Relaxed structures: GaSe

Biaxial strain was applied to GaSe in the (0001) plane. Positive strain is tensile. The atoms and the rest of the lattice relaxed, so that the only stress is the imposed one.

GaSe (P63/mmc), -0.8% biaxial strain in the (0001) plane, relaxed in PBE+D3(BJ) (Quantum ESPRESSO):
{"group": "P6_3/mmc", "cell": {"a": 3.737, "c": 15.968}, "sites": [["Ga", "4f", "1/3", "2/3", 0.1736], ["Se", "4f", "1/3", "2/3", 0.5988]]}

GaSe (P63/mmc), +0.8% biaxial strain in the (0001) plane, relaxed in PBE+D3(BJ) (Quantum ESPRESSO):
{"group": "P6_3/mmc", "cell": {"a": 3.797, "c": 15.83}, "sites": [["Ga", "4f", "1/3", "2/3", 0.1728], ["Se", "4f", "1/3", "2/3", 0.5991]]}

GaSe (P63/mmc), +1.6% biaxial strain in the (0001) plane, relaxed in PBE+D3(BJ) (Quantum ESPRESSO):
{"group": "P6_3/mmc", "cell": {"a": 3.827, "c": 15.772}, "sites": [["Ga", "4f", "1/3", "2/3", 0.1725], ["Se", "4f", "1/3", "2/3", 0.5994]]}

GaSe (P63/mmc), +1.6% biaxial strain in the (0001) plane, other dimensions held, relaxed in PBE+D3(BJ) (Quantum ESPRESSO):
{"group": "P6_3/mmc", "cell": {"a": 3.827, "c": 15.903}, "sites": [["Ga", "4f", "1/3", "2/3", 0.173], ["Se", "4f", "1/3", "2/3", 0.6004]]}
